Relaxed structures: Nb2WReSe8

In Nb2WReSe8, every Se atom was replaced by S or Te. Each began in the structure of Nb2WReSe8, and the atoms and the lattice relaxed within its symmetry.

Nb2WReS8 (Pmm2), relaxed in r2SCAN+rVV10:
{"group": "Pmm2", "cell": {"a": 3.279, "b": 12.087, "c": 5.618}, "sites": [["Nb", "1b", 0, 0.5, 0.6711], ["Nb", "1d", 0.5, 0.5, 0.1607], ["Re", "1a", 0, 0, 0.3378], ["S", "2g", 0, 0.1264, 0.6658], ["S", "2g", 0, 0.3707, 0.3329], ["S", "2h", 0.5, 0.1226, 0.1709], ["S", "2h", 0.5, 0.3683, 0.8309], ["W", "1c", 0.5, 0, 0.8295]]}

Nb2WReS8 (Pmm2), relaxed in rVV10:
{"group": "Pmm2", "cell": {"a": 3.32, "b": 12.12, "c": 5.687}, "sites": [["Nb", "1b", 0, 0.5, 0.6662], ["Nb", "1d", 0.5, 0.5, 0.1655], ["Re", "1a", 0, 0, 0.338], ["S", "2g", 0, 0.1281, 0.6662], ["S", "2g", 0, 0.3683, 0.3317], ["S", "2h", 0.5, 0.1243, 0.1706], ["S", "2h", 0.5, 0.3681, 0.8318], ["W", "1c", 0.5, 0, 0.8295]]}

Nb2WReTe8 (Pmm2), relaxed in rVV10:
{"group": "Pmm2", "cell": {"a": 3.694, "b": 13.948, "c": 6.346}, "sites": [["Nb", "1b", 0, 0.5, 0.6541], ["Nb", "1d", 0.5, 0.5, 0.1766], ["Re", "1a", 0, 0, 0.3462], ["Te", "2g", 0, 0.1312, 0.6671], ["Te", "2g", 0, 0.3634, 0.3301], ["Te", "2h", 0.5, 0.1229, 0.1707], ["Te", "2h", 0.5, 0.369, 0.8328], ["W", "1c", 0.5, 0, 0.8217]]}

Nb2WReS8 (Pmm2), held on the lattice of Nb2WReSe8, spin-polarized, relaxed in r2SCAN+rVV10:
{"group": "Pmm2", "cell": {"a": 3.412, "b": 12.786, "c": 5.842}, "sites": [["Nb", "1b", 0, 0.5, 0.6664], ["Nb", "1d", 0.5, 0.5, 0.1663], ["Re", "1a", 0, 0, 0.3361], ["S", "2g", 0, 0.1161, 0.6654], ["S", "2g", 0, 0.379, 0.332], ["S", "2h", 0.5, 0.1124, 0.1711], ["S", "2h", 0.5, 0.3789, 0.832], ["W", "1c", 0.5, 0, 0.8301]]}

Nb2WReS8 (Pmm2), held on the lattice of Nb2WReSe8, spin-polarized, relaxed in rVV10:
{"group": "Pmm2", "cell": {"a": 3.456, "b": 12.823, "c": 5.922}, "sites": [["Nb", "1b", 0, 0.5, 0.6661], ["Nb", "1d", 0.5, 0.5, 0.1664], ["Re", "1a", 0, 0, 0.3362], ["S", "2g", 0, 0.1176, 0.6655], ["S", "2g", 0, 0.3782, 0.3321], ["S", "2h", 0.5, 0.1141, 0.1707], ["S", "2h", 0.5, 0.3783, 0.8323], ["W", "1c", 0.5, 0, 0.83]]}
